Relaxed structures: YPdGa

Films of YPdGa with (001) faces were cut to different thicknesses. Each has the bulk's composition, and bare surfaces. The in-plane lattice was held at the bulk's, and all atoms relaxed.

YPdGa (Pnma), relaxed in r2SCAN:
{"group": "Pnma", "cell": {"a": 6.995, "b": 4.46, "c": 7.537}, "sites": [["Ga", "4c", 0.1817, 0.25, 0.4204], ["Pd", "4c", 0.2115, 0.75, 0.5919], ["Y", "4c", 0.0149, 0.25, 0.7988]]}

YPdGa (Pnma), relaxed in PBEsol:
{"group": "Pnma", "cell": {"a": 6.896, "b": 4.426, "c": 7.494}, "sites": [["Ga", "4c", 0.1783, 0.25, 0.4214], ["Pd", "4c", 0.2129, 0.75, 0.5935], ["Y", "4c", 0.0155, 0.25, 0.8013]]}

The (001) surface of YPdGa (Pnma), 3.8 Å film, relaxed in r2SCAN:
6
Lattice="6.9901 0 0 0 4.457 0 0 0 16.0003" pbc="T T F"
Y 3.425 3.343 6.653
Pd 5.214 1.114 7.29
Ga 6.262 3.343 7.924
Ga 0.728 1.114 8.077
Pd 1.776 3.343 8.71
Y 3.565 1.114 9.348

The (001) surface of YPdGa (Pnma), 3.8 Å film, relaxed in PBEsol:
6
Lattice="6.8967 0 0 0 4.4254 0 0 0 16.0003" pbc="T T F"
Y 3.372 3.319 6.663
Pd 5.147 1.106 7.281
Ga 0.762 1.106 7.984
Ga 6.135 3.319 8.017
Pd 1.75 3.319 8.719
Y 3.525 1.106 9.338

The (001) surface of YPdGa (Pnma), 7.5 Å film, relaxed in r2SCAN:
12
Lattice="6.9901 0 0 0 4.457 0 0 0 19.7625" pbc="T T F"
Y 3.299 3.343 6.696
Pd 5.416 1.114 7.315
Ga 1.131 1.114 7.392
Ga 5.946 3.343 8.378
Pd 1.57 3.343 8.846
Y 3.609 1.114 9.453
Y 0.114 1.114 10.31
Pd 5.065 3.343 10.917
Ga 2.451 3.343 11.385
Pd 1.921 1.114 12.447
Ga 4.626 1.114 12.371
Y 6.794 3.343 13.066

The (001) surface of YPdGa (Pnma), 7.5 Å film, relaxed in PBEsol:
12
Lattice="6.8967 0 0 0 4.4254 0 0 0 19.7625" pbc="T T F"
Y 3.286 3.319 6.718
Pd 5.325 1.106 7.314
Ga 1.094 1.106 7.398
Ga 5.87 3.319 8.398
Pd 1.56 3.319 8.847
Y 3.555 1.106 9.45
Y 0.107 1.106 10.313
Pd 5.008 3.319 10.916
Ga 2.422 3.319 11.365
Pd 1.876 1.106 12.449
Ga 4.542 1.106 12.364
Y 6.735 3.319 13.044

The (001) surface of YPdGa (Pnma), 11.3 Å film, relaxed in r2SCAN:
18
Lattice="6.9901 0 0 0 4.457 0 0 0 23.5246" pbc="T T F"
Y 3.248 3.343 6.729
Ga 1.064 1.114 7.379
Pd 5.334 1.114 7.378
Ga 5.755 3.343 8.482
Pd 1.383 3.343 8.729
Y 3.55 1.114 9.539
Y 0.044 1.114 10.297
Pd 4.993 3.343 11.035
Ga 2.224 3.343 11.165
Ga 4.766 1.114 12.36
Pd 1.997 1.114 12.49
Y 6.946 3.343 13.228
Y 3.44 3.343 13.986
Pd 5.607 1.114 14.796
Ga 1.235 1.114 15.043
Pd 1.656 3.343 16.147
Ga 5.926 3.343 16.146
Y 3.742 1.114 16.796

The (001) surface of YPdGa (Pnma), 11.3 Å film, relaxed in PBEsol:
18
Lattice="6.8967 0 0 0 4.4254 0 0 0 23.5246" pbc="T T F"
Y 3.247 3.319 6.754
Ga 1.032 1.106 7.398
Pd 5.259 1.106 7.375
Ga 5.719 3.319 8.497
Pd 1.412 3.319 8.757
Y 3.509 1.106 9.529
Y 0.059 1.106 10.32
Pd 4.935 3.319 11.019
Ga 2.223 3.319 11.186
Ga 4.673 1.106 12.338
Pd 1.961 1.106 12.506
Y 6.837 3.319 13.205
Y 3.387 3.319 13.996
Pd 5.485 1.106 14.768
Ga 1.177 1.106 15.027
Pd 1.638 3.319 16.149
Ga 5.865 3.319 16.126
Y 3.65 1.106 16.77

The (001) surface of YPdGa (Pnma), 15.0 Å film, relaxed in r2SCAN:
24
Lattice="6.9901 0 0 0 4.457 0 0 0 27.2868" pbc="T T F"
Y 3.302 3.343 6.723
Ga 1.126 1.114 7.381
Pd 5.412 1.114 7.367
Ga 5.807 3.343 8.482
Pd 1.431 3.343 8.715
Y 3.611 1.114 9.523
Y 0.103 1.114 10.313
Pd 5.043 3.343 11.036
Ga 2.271 3.343 11.156
Ga 4.815 1.114 12.351
Pd 2.062 1.114 12.459
Y 6.955 3.343 13.301
Y 3.46 3.343 13.985
Pd 5.557 1.114 14.828
Ga 1.32 1.114 14.936
Ga 5.766 3.343 16.131
Pd 1.548 3.343 16.25
Y 3.598 1.114 16.973
Y 0.116 1.114 17.764
Pd 4.926 3.343 18.571
Ga 2.312 3.343 18.805
Pd 1.917 1.114 19.92
Ga 4.621 1.114 19.905
Y 6.797 3.343 20.564

The (001) surface of YPdGa (Pnma), 15.0 Å film, relaxed in PBEsol:
24
Lattice="6.8967 0 0 0 4.4254 0 0 0 27.2868" pbc="T T F"
Y 3.304 3.319 6.761
Ga 1.093 1.106 7.412
Pd 5.331 1.106 7.382
Ga 5.759 3.319 8.517
Pd 1.449 3.319 8.752
Y 3.555 1.106 9.526
Y 0.101 1.106 10.342
Pd 4.973 3.319 11.035
Ga 2.259 3.319 11.185
Ga 4.708 1.106 12.348
Pd 2.01 1.106 12.482
Y 6.838 3.319 13.274
Y 3.389 3.319 14.013
Pd 5.458 1.106 14.805
Ga 1.26 1.106 14.938
Ga 5.708 3.319 16.102
Pd 1.525 3.319 16.252
Y 3.55 1.106 16.945
Y 0.107 1.106 17.761
Pd 4.897 3.319 18.535
Ga 2.311 3.319 18.77
Pd 1.882 1.106 19.905
Ga 4.541 1.106 19.875
Y 6.752 3.319 20.526
